Relaxed structures: BaCo2Ga3

One point defect at a time was put into BaCo2Ga3: Ga-on-Co antisite; Ga vacancy (7-fold site). The perfect cell has 24 atoms. Its lattice was held, and the atoms relaxed.

BaCo2Ga3 (Cmcm), relaxed in PBEsol:
{"group": "Cmcm", "cell": {"a": 10.507, "b": 7.513, "c": 5.214}, "sites": [["Ba", "4c", 0, 0.1432, 0.25], ["Co", "8e", 0.1896, 0.5, 0], ["Ga", "4c", 0, 0.434, 0.75], ["Ga", "8g", 0.2075, 0.2242, 0.75]]}

BaCo2Ga3 (Cmcm), relaxed in r2SCAN:
{"group": "Cmcm", "cell": {"a": 10.622, "b": 7.555, "c": 5.243}, "sites": [["Ba", "4c", 0, 0.1433, 0.25], ["Co", "8e", 0.1888, 0.5, 0], ["Ga", "4c", 0, 0.4328, 0.75], ["Ga", "8g", 0.2088, 0.2249, 0.75]]}

A neutral Ga-on-Co antisite in BaCo2Ga3 (Cmcm), 24-atom cell, relaxed in PBEsol:
24
Lattice="0 -7.5134 0 -5.2534 3.7567 -5.2144 5.2534 -3.7567 -5.2144" pbc="T T T"
Ba 0.022 -6.439 -9.132
Ga -0.035 -3.29 -9.091
Co 1.992 -3.756 -7.763
Co -2.01 -3.749 -7.699
Ga -2.101 -5.995 -6.578
Ga -3.178 -1.963 -6.601
Ga 3.106 -9.579 -6.512
Ga 2.211 -5.864 -6.535
Ga 0.06 -4.361 -6.547
Ba 0.016 -1.094 -6.498
Co 3.261 -7.513 -5.214
Ga -2.126 -3.757 -5.214
Co 1.999 -3.757 -5.214
Co -3.298 0 -5.214
Ba 0.016 -6.419 -3.93
Ga 3.106 -5.448 -3.917
Ga 0.06 -3.153 -3.882
Ga 2.211 -1.649 -3.894
Ga -2.101 -1.519 -3.851
Ga -3.178 1.963 -3.828
Co -2.01 -3.764 -2.73
Co 1.992 -3.758 -2.666
Ga -0.035 -4.223 -1.337
Ba 0.022 -1.074 -1.297

A neutral Ga-on-Co antisite in BaCo2Ga3 (Cmcm), 24-atom cell, relaxed in r2SCAN:
24
Lattice="0 -7.5547 0 -5.3112 3.7773 -5.2432 5.3112 -3.7773 -5.2432" pbc="T T T"
Ba 0.02 -6.473 -9.183
Ga -0.032 -3.29 -9.144
Co 2.011 -3.773 -7.805
Co -2.023 -3.772 -7.737
Ga -2.151 -6.02 -6.621
Ga 2.244 -5.895 -6.567
Ga 0.07 -4.386 -6.594
Ga -3.202 -1.97 -6.64
Ga 3.125 -9.625 -6.548
Ba 0.011 -1.098 -6.532
Co 3.307 -7.555 -5.243
Ga -2.127 -3.777 -5.243
Co 2.01 -3.777 -5.243
Co -3.334 0 -5.243
Ba 0.011 -6.457 -3.955
Ga 3.125 -5.485 -3.939
Ga 0.07 -3.168 -3.893
Ga 2.244 -1.66 -3.919
Ga -2.151 -1.535 -3.865
Ga -3.202 1.97 -3.847
Co -2.023 -3.782 -2.75
Co 2.011 -3.781 -2.682
Ga -0.032 -4.265 -1.342
Ba 0.02 -1.082 -1.304

A neutral Ga vacancy (7-fold site) in BaCo2Ga3 (Cmcm), 24-atom cell, spin-polarized, relaxed in PBEsol:
23
Lattice="0 -7.5134 0 -5.2534 3.7567 -5.2144 5.2534 -3.7567 -5.2144" pbc="T T T"
Ba -0.223 -6.4 -9.125
Ga 0.053 -3.247 -9.125
Co -1.956 -3.75 -7.88
Co 2.013 -3.741 -7.803
Ga -2.184 -5.807 -6.551
Ga 3.07 -9.564 -6.485
Ga 2.18 -5.83 -6.5
Ga 0.007 -4.276 -6.514
Ga -3.073 -2.073 -6.536
Ba 0.042 -1.105 -6.491
Co 3.297 -7.507 -5.156
Co -1.985 -3.75 -5.215
Co 1.991 -3.749 -5.192
Co -3.241 0.016 -5.233
Ba 0.005 -6.461 -3.911
Ga 3.067 -5.444 -3.911
Ga 0.022 -3.272 -3.911
Ga -2.272 -1.716 -3.911
Ga -3.049 2.079 -3.911
Co -1.985 -3.75 -2.607
Co 1.991 -3.749 -2.629
Ga 0.007 -4.276 -1.307
Ba 0.042 -1.105 -1.331

A neutral Ga vacancy (7-fold site) in BaCo2Ga3 (Cmcm), 24-atom cell, spin-polarized, relaxed in r2SCAN (doubtful):
23
Lattice="0 -7.5547 0 -5.3112 3.7773 -5.2432 5.3112 -3.7773 -5.2432" pbc="T T T"
Ba -0.153 -6.421 -9.176
Ga 0.014 -3.212 -9.176
Co -2.055 -3.846 -7.909
Co 2.058 -3.759 -7.862
Ga 3.141 -9.631 -6.583
Ga -3.137 -2.084 -6.567
Ga -2.171 -5.853 -6.525
Ga 2.174 -5.861 -6.541
Ga 0.025 -4.331 -6.549
Ba 0.034 -1.107 -6.52
Co 3.256 -7.624 -5.199
Co -2.06 -3.77 -5.246
Co 2.04 -3.696 -5.19
Co -3.253 0.019 -5.246
Ba 0.048 -6.492 -3.932
Ga 3.16 -5.48 -3.932
Ga -0.014 -3.266 -3.932
Ga -2.247 -1.721 -3.932
Ga -3.103 2.077 -3.932
Co 2.04 -3.696 -2.675
Co -2.06 -3.77 -2.619
Ga 0.025 -4.331 -1.316
Ba 0.034 -1.107 -1.344
